Relaxed structures: CdZn3S3Se

Biaxial strain was applied to CdZn3S3Se in the (001) plane. Positive strain is tensile. Indices refer to the conventional cell of the ordered crystal (Cm). The atoms and the rest of the lattice relaxed, so that the only stress is the imposed one.

CdZn3S3Se (Cm), relaxed in PBE (our DFT code):
{"group": "Cm", "cell": {"a": 14.775, "b": 3.97, "c": 6.908, "beta": 117.78}, "sites": [["Cd", "2a", 0.2484, 0, 0.9145], ["S", "2a", 0.0532, 0, 0.7218], ["S", "2a", 0.3144, 0, 0.6332], ["S", "2a", 0.3195, 0.5, 0.1683], ["Se", "2a", 0.0642, 0.5, 0.2285], ["Zn", "2a", 0.2555, 0.5, 0.4211], ["Zn", "2a", 0.4954, 0, 0.821], ["Zn", "2a", 0.4995, 0.5, 0.3416]]}

CdZn3S3Se (Cm), relaxed in LDA (SIESTA):
{"group": "Cm", "cell": {"a": 14.357, "b": 3.858, "c": 6.707, "beta": 117.69}, "sites": [["Cd", "2a", 0.2469, 0, 0.9139], ["S", "2a", 0.0522, 0, 0.7219], ["S", "2a", 0.3138, 0, 0.6334], ["S", "2a", 0.3202, 0.5, 0.1675], ["Se", "2a", 0.0653, 0.5, 0.2284], ["Zn", "2a", 0.0001, 0, 0.3427], ["Zn", "2a", 0.257, 0.5, 0.4224], ["Zn", "2a", 0.4945, 0, 0.8198]]}

CdZn3S3Se (Cm), -0.8% biaxial strain in the (001) plane, relaxed in PBE (our DFT code):
{"group": "Cm", "cell": {"a": 14.657, "b": 3.939, "c": 6.933, "beta": 117.32}, "sites": [["Cd", "2a", 0.2486, 0, 0.9163], ["S", "2a", 0.0532, 0, 0.7194], ["S", "2a", 0.3141, 0, 0.6343], ["S", "2a", 0.3196, 0.5, 0.17], ["Se", "2a", 0.0641, 0.5, 0.2256], ["Zn", "2a", 0.2554, 0.5, 0.4221], ["Zn", "2a", 0.4953, 0, 0.8206], ["Zn", "2a", 0.4998, 0.5, 0.3417]]}

CdZn3S3Se (Cm), -0.8% biaxial strain in the (001) plane, relaxed in r2SCAN (our DFT code):
{"group": "Cm", "cell": {"a": 14.518, "b": 3.897, "c": 6.865, "beta": 117.28}, "sites": [["Cd", "2a", 0.2482, 0, 0.916], ["S", "2a", 0.0528, 0, 0.7189], ["S", "2a", 0.3142, 0, 0.6342], ["S", "2a", 0.3201, 0.5, 0.171], ["Se", "2a", 0.0643, 0.5, 0.2254], ["Zn", "2a", 0.2553, 0.5, 0.4222], ["Zn", "2a", 0.4952, 0, 0.8209], ["Zn", "2a", 0.5, 0.5, 0.3415]]}

CdZn3S3Se (Cm), -0.8% biaxial strain in the (001) plane, relaxed in LDA (SIESTA):
{"group": "Cm", "cell": {"a": 14.243, "b": 3.827, "c": 6.739, "beta": 117.16}, "sites": [["Cd", "2a", 0.247, 0, 0.9167], ["S", "2a", 0.0522, 0, 0.7185], ["S", "2a", 0.3132, 0, 0.6351], ["S", "2a", 0.3206, 0.5, 0.1699], ["Se", "2a", 0.0653, 0.5, 0.2243], ["Zn", "2a", 0.0007, 0, 0.3427], ["Zn", "2a", 0.2569, 0.5, 0.4238], ["Zn", "2a", 0.4942, 0, 0.8191]]}

CdZn3S3Se (Cm), +0.8% biaxial strain in the (001) plane, relaxed in PBE (our DFT code):
{"group": "Cm", "cell": {"a": 14.74, "b": 4.002, "c": 6.883, "beta": 117.12}, "sites": [["Cd", "2a", 0.2481, 0, 0.5834], ["S", "2a", 0.0532, 0, 0.3821], ["S", "2a", 0.3146, 0, 0.9973], ["S", "2a", 0.3193, 0.5, 0.4721], ["Se", "2a", 0.0643, 0.5, 0.8972], ["Zn", "2a", 0.2557, 0.5, 0.0913], ["Zn", "2a", 0.4954, 0, 0.1695], ["Zn", "2a", 0.4993, 0.5, 0.6571]]}

CdZn3S3Se (Cm), +0.8% biaxial strain in the (001) plane, relaxed in r2SCAN (our DFT code):
{"group": "Cm", "cell": {"a": 14.597, "b": 3.96, "c": 6.813, "beta": 117.08}, "sites": [["Cd", "2a", 0.2523, 0.5, 0.4166], ["S", "2a", 0.1802, 0, 0.5278], ["S", "2a", 0.1852, 0.5, 0.0022], ["S", "2a", 0.4472, 0.5, 0.6187], ["Se", "2a", 0.4354, 0, 0.1027], ["Zn", "2a", 0.0006, 0, 0.3425], ["Zn", "2a", 0.0046, 0.5, 0.8309], ["Zn", "2a", 0.2443, 0, 0.9087]]}

CdZn3S3Se (Cm), +0.8% biaxial strain in the (001) plane, relaxed in LDA (SIESTA):
{"group": "Cm", "cell": {"a": 14.31, "b": 3.889, "c": 6.674, "beta": 117.01}, "sites": [["Cd", "2a", 0.2534, 0.5, 0.4176], ["S", "2a", 0.1802, 0, 0.5253], ["S", "2a", 0.1858, 0.5, 0.0032], ["S", "2a", 0.4477, 0.5, 0.6209], ["Se", "2a", 0.4346, 0, 0.102], ["Zn", "2a", 0.0003, 0, 0.3434], ["Zn", "2a", 0.0052, 0.5, 0.8311], ["Zn", "2a", 0.2429, 0, 0.9065]]}

CdZn3S3Se (Cm), +1.6% biaxial strain in the (001) plane, relaxed in PBE (our DFT code):
{"group": "Cm", "cell": {"a": 14.685, "b": 4.034, "c": 6.859, "beta": 116.3}, "sites": [["Cd", "2a", 0.2521, 0.5, 0.4154], ["S", "2a", 0.1808, 0, 0.5264], ["S", "2a", 0.1852, 0.5, 0.0012], ["S", "2a", 0.4468, 0.5, 0.6203], ["Se", "2a", 0.4355, 0, 0.1054], ["Zn", "2a", 0.0009, 0, 0.3432], ["Zn", "2a", 0.0046, 0.5, 0.8307], ["Zn", "2a", 0.2441, 0, 0.9073]]}

CdZn3S3Se (Cm), +1.6% biaxial strain in the (001) plane, relaxed in r2SCAN (our DFT code):
{"group": "Cm", "cell": {"a": 14.536, "b": 3.991, "c": 6.786, "beta": 116.23}, "sites": [["Cd", "2a", 0.2526, 0.5, 0.4152], ["S", "2a", 0.1804, 0, 0.5262], ["S", "2a", 0.185, 0.5, 0.0003], ["S", "2a", 0.4472, 0.5, 0.6213], ["Se", "2a", 0.4352, 0, 0.1057], ["Zn", "2a", 0.0009, 0, 0.3429], ["Zn", "2a", 0.0046, 0.5, 0.8312], ["Zn", "2a", 0.2442, 0, 0.9072]]}

CdZn3S3Se (Cm), +1.6% biaxial strain in the (001) plane, relaxed in LDA (SIESTA):
{"group": "Cm", "cell": {"a": 14.23, "b": 3.919, "c": 6.641, "beta": 116.07}, "sites": [["Cd", "2a", 0.2536, 0.5, 0.4152], ["S", "2a", 0.1805, 0, 0.5234], ["S", "2a", 0.1854, 0.5, 0.0006], ["S", "2a", 0.4476, 0.5, 0.6243], ["Se", "2a", 0.4344, 0, 0.1061], ["Zn", "2a", 0.0007, 0, 0.3442], ["Zn", "2a", 0.0049, 0.5, 0.8313], ["Zn", "2a", 0.2428, 0, 0.9048]]}

CdZn3S3Se (Cm), +1.6% biaxial strain in the (001) plane, other dimensions held, relaxed in PBE (our DFT code):
{"group": "Cm", "cell": {"a": 14.871, "b": 4.034, "c": 6.932, "beta": 117.13}, "sites": [["Cd", "2a", 0.2517, 0.5, 0.417], ["S", "2a", 0.1807, 0, 0.5279], ["S", "2a", 0.1853, 0.5, 0.0028], ["S", "2a", 0.4467, 0.5, 0.6175], ["Se", "2a", 0.4357, 0, 0.1029], ["Zn", "2a", 0.0008, 0, 0.3431], ["Zn", "2a", 0.0047, 0.5, 0.8305], ["Zn", "2a", 0.2442, 0, 0.9084]]}

CdZn3S3Se (Cm), +1.6% biaxial strain in the (001) plane, other dimensions held, relaxed in r2SCAN (our DFT code):
{"group": "Cm", "cell": {"a": 14.733, "b": 3.991, "c": 6.863, "beta": 117.12}, "sites": [["Cd", "2a", 0.2522, 0.5, 0.4171], ["S", "2a", 0.1803, 0, 0.5278], ["S", "2a", 0.1852, 0.5, 0.0023], ["S", "2a", 0.4471, 0.5, 0.6181], ["Se", "2a", 0.4355, 0, 0.1026], ["Zn", "2a", 0.0007, 0, 0.3427], ["Zn", "2a", 0.0048, 0.5, 0.8308], ["Zn", "2a", 0.2442, 0, 0.9085]]}

CdZn3S3Se (Cm), +1.6% biaxial strain in the (001) plane, other dimensions held, relaxed in LDA (SIESTA):
{"group": "Cm", "cell": {"a": 14.464, "b": 3.919, "c": 6.731, "beta": 117.14}, "sites": [["Cd", "2a", 0.2531, 0.5, 0.4184], ["S", "2a", 0.1802, 0, 0.5258], ["S", "2a", 0.1857, 0.5, 0.0034], ["S", "2a", 0.4476, 0.5, 0.6197], ["Se", "2a", 0.4347, 0, 0.1015], ["Zn", "2a", 0.0005, 0, 0.3434], ["Zn", "2a", 0.0053, 0.5, 0.8306], ["Zn", "2a", 0.2429, 0, 0.9071]]}
